Relaxed structures: Li5NCl2

Films of Li5NCl2 with (11-20) faces were cut to different thicknesses. Each has the bulk's composition, and bare surfaces. Indices refer to the conventional cell of the ordered crystal (R-3m). The in-plane lattice was held at the bulk's, and all atoms relaxed.

Li5NCl2 (R-3m), relaxed in r2SCAN+D3(BJ):
{"group": "R-3m", "cell": {"a": 3.587, "c": 28.181}, "sites": [["Cl", "6c", 0, 0, 0.2184], ["Li", "3b", 0, 0, 0.5], ["Li", "6c", 0, 0, 0.0671], ["Li", "6c", 0, 0, 0.3252], ["N", "3a", 0, 0, 0]]}

The (11-20) surface of Li5NCl2 (R-3m), 3.6 Å film, relaxed in r2SCAN:
16
Lattice="9.7433 0.0014 0 -1.3483 6.1291 0 0 0 14.8024" pbc="T T F"
Li -0.264 1.374 6.343
Li 8.659 4.757 6.343
Cl 3.067 1.582 6.366
Cl 5.328 4.549 6.366
Li 4.872 0.001 7.045
Li 7.207 2.849 7.022
Li 1.188 3.281 7.022
N -0.674 3.065 7.121
N 0 0 7.681
Li 1.862 0.217 7.781
Li 4.198 3.065 7.757
Li 6.533 5.914 7.781
Cl 6.002 1.484 8.437
Cl 2.393 4.646 8.437
Li 9.333 1.692 8.459
Li -0.938 4.438 8.459

The (11-20) surface of Li5NCl2 (R-3m), 3.6 Å film, relaxed in PBEsol:
16
Lattice="9.6876 0.0001 0 -1.3414 6.0979 0 0 0 14.8024" pbc="T T F"
Li -0.262 1.363 6.341
Li 8.608 4.735 6.341
Cl 3.053 1.578 6.365
Cl 5.293 4.52 6.365
Li 4.844 0 7.038
Li 7.156 2.836 7.026
Li 1.19 3.262 7.026
N -0.671 3.049 7.119
N 0 0 7.683
Li 1.861 0.213 7.776
Li 4.173 3.049 7.765
Li 6.485 5.885 7.776
Cl 5.964 1.471 8.437
Cl 2.382 4.627 8.437
Li 9.279 1.686 8.461
Li -0.932 4.412 8.461

The (11-20) surface of Li5NCl2 (R-3m), 3.6 Å film, relaxed in r2SCAN+D3(BJ):
16
Lattice="9.6189 -0.0047 0 -1.3349 6.0684 0 0 0 14.8024" pbc="T T F"
Li -0.258 1.346 6.345
Cl 3.033 1.554 6.342
Cl 5.251 4.51 6.342
Li 8.542 4.718 6.345
Li 4.809 -0.002 7.041
Li 7.096 2.813 6.992
Li 1.188 3.251 6.992
N -0.667 3.034 7.098
N 0 0 7.705
Li 1.855 0.217 7.81
Li 4.142 3.032 7.762
Li 6.428 5.847 7.81
Cl 5.918 1.476 8.461
Li 9.21 1.684 8.457
Li -0.926 4.38 8.457
Cl 2.366 4.588 8.461

The (11-20) surface of Li5NCl2 (R-3m), 5.4 Å film, relaxed in r2SCAN:
24
Lattice="9.7433 0.0014 0 -1.3483 6.1291 0 0 0 16.6048" pbc="T T F"
Li 0.962 2.879 5.75
Li 7.433 3.251 5.75
Cl 2.976 1.6 6.375
Cl 5.419 4.531 6.375
N -0.674 3.065 6.615
Li 4.872 0.001 6.782
Li 9.171 1.211 6.951
Li -0.776 4.919 6.951
N 0 0 8.302
Li 1.844 0.601 8.302
Cl 6.068 1.396 8.302
Li 7.969 2.999 8.302
Li 0.426 3.132 8.302
Li 4.198 3.065 8.302
Cl 2.327 4.734 8.302
Li 6.551 5.529 8.302
Li 9.171 1.211 9.654
Li -0.776 4.919 9.654
Li 4.872 0.001 9.823
N -0.674 3.065 9.99
Cl 2.976 1.6 10.23
Cl 5.419 4.531 10.23
Li 0.962 2.879 10.855
Li 7.433 3.251 10.855

The (11-20) surface of Li5NCl2 (R-3m), 5.4 Å film, relaxed in PBEsol:
24
Lattice="9.6876 0.0001 0 -1.3414 6.0979 0 0 0 16.6048" pbc="T T F"
Li 0.971 2.845 5.772
Li 7.375 3.253 5.772
Cl 2.975 1.601 6.396
Cl 5.372 4.497 6.396
N -0.671 3.049 6.616
Li 4.844 0 6.798
Li 9.085 1.198 6.953
Li -0.739 4.9 6.953
N 0 0 8.302
Li 1.84 0.614 8.302
Cl 6.047 1.383 8.302
Li 4.173 3.049 8.302
Li 7.917 3.019 8.302
Li 0.43 3.079 8.302
Cl 2.299 4.715 8.302
Li 6.506 5.484 8.302
Li 9.085 1.198 9.651
Li -0.739 4.9 9.651
Li 4.844 0 9.807
N -0.671 3.049 9.989
Cl 2.975 1.601 10.209
Cl 5.372 4.497 10.209
Li 0.971 2.845 10.833
Li 7.375 3.253 10.833

The (11-20) surface of Li5NCl2 (R-3m), 5.4 Å film, relaxed in r2SCAN+D3(BJ):
24
Lattice="9.6189 -0.0047 0 -1.3349 6.0684 0 0 0 16.6048" pbc="T T F"
Li 0.96 2.843 5.747
Li 7.324 3.221 5.747
Cl 2.951 1.576 6.37
Cl 5.333 4.488 6.37
N -0.667 3.034 6.612
Li 4.809 -0.002 6.779
Li 9.023 1.183 6.948
Li -0.739 4.881 6.948
N 0 0 8.302
Li 1.837 0.595 8.302
Cl 6.002 1.383 8.302
Li 4.142 3.032 8.302
Li 7.856 3.006 8.302
Li 0.428 3.057 8.302
Cl 2.282 4.68 8.302
Li 6.447 5.469 8.302
Li 9.023 1.183 9.657
Li -0.739 4.881 9.657
Li 4.809 -0.002 9.826
N -0.667 3.034 9.993
Cl 2.951 1.576 10.235
Cl 5.333 4.488 10.235
Li 0.96 2.843 10.857
Li 7.324 3.221 10.857

The (11-20) surface of Li5NCl2 (R-3m), 7.2 Å film, relaxed in r2SCAN:
32
Lattice="9.7433 0.0014 0 -1.3483 6.1291 0 0 0 18.4072" pbc="T T F"
Cl 3.032 1.591 6.367
Cl 5.363 4.54 6.367
Li 7.247 2.783 6.471
Li 1.148 3.348 6.471
Li -0.131 1.261 6.604
Li 8.526 4.87 6.604
N -0.674 3.065 6.777
Li 4.872 0.001 6.863
Li 4.198 3.065 7.906
Li 1.878 0.422 8.101
Li 6.517 5.709 8.101
N 0 0 8.154
Cl 6.122 1.449 8.268
Cl 2.273 4.681 8.268
Li 8.849 2.017 8.444
Li -0.454 4.113 8.444
Li 0.221 1.049 9.963
Li 8.174 5.082 9.963
Cl 2.947 1.617 10.139
Cl 5.448 4.514 10.139
Li 7.192 2.644 10.307
N -0.674 3.065 10.253
Li 1.204 3.486 10.307
Li 4.872 0.001 10.502
Li 4.198 3.065 11.544
N 0 0 11.63
Li 9.2 1.805 11.803
Li -0.805 4.325 11.803
Li 1.822 0.283 11.936
Li 6.573 5.847 11.936
Cl 6.037 1.475 12.04
Cl 2.358 4.655 12.04

The (11-20) surface of Li5NCl2 (R-3m), 7.2 Å film, relaxed in PBEsol:
32
Lattice="9.6876 0.0001 0 -1.3414 6.0979 0 0 0 18.4072" pbc="T T F"
Cl 3.031 1.593 6.388
Cl 5.315 4.505 6.388
Li 7.185 2.784 6.516
Li 1.161 3.314 6.516
Li -0.149 1.249 6.595
Li 8.495 4.849 6.595
N -0.671 3.049 6.784
Li 4.844 0 6.876
Li 4.173 3.049 7.958
N 0 0 8.149
Li 1.871 0.433 8.097
Li 6.475 5.665 8.097
Cl 6.085 1.432 8.29
Cl 2.261 4.666 8.29
Li 8.789 1.999 8.448
Li -0.443 4.099 8.448
Li 0.228 1.05 9.96
Li 8.118 5.048 9.96
Cl 2.932 1.617 10.117
Cl 5.414 4.481 10.117
Li 7.146 2.616 10.31
N -0.671 3.049 10.258
Li 1.2 3.482 10.31
Li 4.844 0 10.45
Li 4.173 3.049 11.531
N 0 0 11.623
Li 9.166 1.8 11.812
Li -0.819 4.297 11.812
Li 1.832 0.265 11.891
Li 6.515 5.833 11.891
Cl 5.986 1.456 12.019
Cl 2.361 4.642 12.019

The (11-20) surface of Li5NCl2 (R-3m), 7.2 Å film, relaxed in r2SCAN+D3(BJ):
32
Lattice="9.6189 -0.0047 0 -1.3349 6.0684 0 0 0 18.4072" pbc="T T F"
Cl 2.99 1.576 6.368
Cl 5.294 4.488 6.368
Li 7.14 2.729 6.464
Li 1.144 3.335 6.464
Li -0.101 1.246 6.611
Li 8.385 4.818 6.611
N -0.667 3.034 6.771
Li 4.809 -0.002 6.858
Li 4.142 3.032 7.952
Li 1.866 0.423 8.119
Li 6.418 5.641 8.119
N 0 0 8.167
Cl 6.038 1.422 8.289
Cl 2.246 4.642 8.289
Li 8.733 1.982 8.438
Li -0.449 4.081 8.438
Li 0.218 1.047 9.969
Li 8.066 5.017 9.969
Cl 2.913 1.608 10.118
Cl 5.371 4.456 10.118
N -0.667 3.034 10.24
Li 7.086 2.607 10.288
Li 1.198 3.457 10.288
Li 4.809 -0.002 10.456
Li 4.142 3.032 11.55
N 0 0 11.636
Li 9.053 1.784 11.797
Li -0.769 4.28 11.797
Li 1.811 0.301 11.944
Li 6.473 5.763 11.944
Cl 5.962 1.453 12.039
Cl 2.322 4.61 12.039

The (11-20) surface of Li5NCl2 (R-3m), 9.0 Å film, relaxed in r2SCAN:
40
Lattice="9.7433 0.0014 0 -1.3483 6.1291 0 0 0 20.2096" pbc="T T F"
Cl 3.007 1.603 6.368
Cl 5.388 4.528 6.368
Li 7.245 2.786 6.453
Li 1.15 3.345 6.453
Li -0.141 1.249 6.565
Li 8.536 4.882 6.565
N -0.674 3.065 6.723
Li 4.872 0.001 6.762
Li 4.198 3.065 7.977
N 0 0 8.208
Li 1.865 0.456 8.164
Cl 6.083 1.407 8.245
Cl 2.312 4.724 8.245
Li 6.53 5.675 8.164
Li 8.977 2 8.405
Li -0.582 4.13 8.405
Li 4.872 0.001 10.105
Li 0.162 1.069 10.105
Cl 2.931 1.644 10.105
Li 7.179 2.707 10.105
N -0.674 3.065 10.105
Li 1.217 3.424 10.105
Cl 5.464 4.487 10.105
Li 8.233 5.061 10.105
Li 8.977 2 11.805
Li -0.582 4.13 11.805
N 0 0 12.001
Li 1.865 0.456 12.045
Cl 6.083 1.407 11.965
Cl 2.312 4.724 11.965
Li 6.53 5.675 12.045
Li 4.198 3.065 12.233
Li 4.872 0.001 13.448
N -0.674 3.065 13.487
Li -0.141 1.249 13.645
Li 8.536 4.882 13.645
Cl 3.007 1.603 13.842
Li 7.245 2.786 13.757
Li 1.15 3.345 13.757
Cl 5.388 4.528 13.842

The (11-20) surface of Li5NCl2 (R-3m), 9.0 Å film, relaxed in PBEsol:
40
Lattice="9.6876 0.0001 0 -1.3414 6.0979 0 0 0 20.2096" pbc="T T F"
Cl 3.006 1.602 6.397
Cl 5.34 4.496 6.397
Li 7.185 2.781 6.502
Li 1.162 3.317 6.502
Li -0.153 1.238 6.56
Li 8.499 4.86 6.56
N -0.671 3.049 6.731
Li 4.844 0 6.783
Li 4.173 3.049 8.026
N 0 0 8.209
Li 1.861 0.463 8.165
Li 6.485 5.635 8.165
Cl 6.05 1.392 8.265
Cl 2.296 4.706 8.265
Li 8.92 1.982 8.41
Li -0.573 4.116 8.41
Li 4.844 0 10.105
Li 0.181 1.067 10.105
Cl 2.928 1.647 10.105
Li 7.132 2.684 10.105
N -0.671 3.049 10.105
Li 1.214 3.414 10.105
Cl 5.418 4.451 10.105
Li 8.165 5.031 10.105
Li 8.92 1.982 11.799
Li -0.573 4.116 11.799
Cl 6.05 1.392 11.945
Cl 2.296 4.706 11.945
N 0 0 12.001
Li 1.861 0.463 12.044
Li 6.485 5.635 12.044
Li 4.173 3.049 12.184
Li 4.844 0 13.426
N -0.671 3.049 13.478
Li -0.153 1.238 13.65
Li 8.499 4.86 13.65
Li 7.185 2.781 13.708
Li 1.162 3.317 13.708
Cl 3.006 1.602 13.813
Cl 5.34 4.496 13.813

The (11-20) surface of Li5NCl2 (R-3m), 9.0 Å film, relaxed in r2SCAN+D3(BJ):
40
Lattice="9.6189 -0.0047 0 -1.3349 6.0684 0 0 0 20.2096" pbc="T T F"
Cl 2.96 1.588 6.383
Li 7.145 2.711 6.439
Li 1.139 3.353 6.439
Cl 5.324 4.476 6.383
Li -0.077 1.24 6.594
Li 8.361 4.824 6.594
N -0.667 3.034 6.726
Li 4.809 -0.002 6.774
Li 4.142 3.032 8.032
N 0 0 8.234
Li 1.854 0.452 8.196
Li 6.43 5.612 8.196
Cl 6.014 1.383 8.265
Cl 2.27 4.681 8.265
Li 8.835 1.969 8.407
Li -0.551 4.094 8.407
Li 4.809 -0.002 10.105
Li 0.142 1.064 10.105
Cl 2.92 1.644 10.105
Li 7.074 2.679 10.105
N -0.667 3.034 10.105
Li 1.21 3.384 10.105
Cl 5.364 4.42 10.105
Li 8.142 5 10.105
Li 8.835 1.969 11.803
Li -0.551 4.094 11.803
Cl 6.014 1.383 11.945
Cl 2.27 4.681 11.945
N 0 0 11.976
Li 1.854 0.452 12.013
Li 6.43 5.612 12.013
Li 4.142 3.032 12.178
Li 4.809 -0.002 13.436
N -0.667 3.034 13.484
Li -0.077 1.24 13.616
Li 8.361 4.824 13.616
Cl 2.96 1.588 13.826
Li 7.145 2.711 13.771
Li 1.139 3.353 13.771
Cl 5.324 4.476 13.826
